ZrCuPb2 (P4/nmm)

ZrCuPb2 was derived from ZrCuSi2 (P4/nmm) by replacing Si by Pb.

Method
We optimised the atoms and lattice with plane-wave PBEsol in Quantum ESPRESSO, keeping the symmetry. For comparison we relaxed it with the machine-learned potential PET-MAD-S 1.6.

Computing times, on virtual CPUs of a shared server
Method | k-points | One run
PBEsol (Quantum ESPRESSO) | 11×11×4 | 6.7 min on 8 CPUs
revTPSS (VASP) | 11×11×4 | not given
PET-MAD-S 1.6 | n/a | under 1 s on 1 CPU
One run is the wall time to compute the 8-atom cell from scratch, at fixed geometry with those k-points, plus any analysis of its bands, orbitals and charges, which differs between methods.

The density of states is a broadened average over interpolated bands, and can be 20% or more from the value at the Fermi level itself.

Structure
{"space_group": "P4/nmm (No. 129, origin choice 1)", "abc_angstrom": [4.311, 4.311, 9.066], "angles": [90, 90, 90], "sites": [["Pb", "2c", 0, 0.5, 0.1784], ["Pb", "2b", 0, 0, 0.5], ["Cu", "2a", 0, 0, 0], ["Zr", "2c", 0.5, 0, 0.2308]]}

Properties
Formation energy (eV/atom): PBEsol gives −0.075, PET-MAD-S 1.6 gives −0.097
Volume per atom (Å³): PBEsol gives 21.06, PET-MAD-S 1.6 gives 21.75
Density of states at E_F (states/eV per atom): PBEsol gives 0.50

It has no band gap in PBEsol, and the states at the Fermi level are mainly Zr d and Pb p.

Stability
At 0 K, PET-MAD-S 1.6 finds a vibration that is very soft or unstable.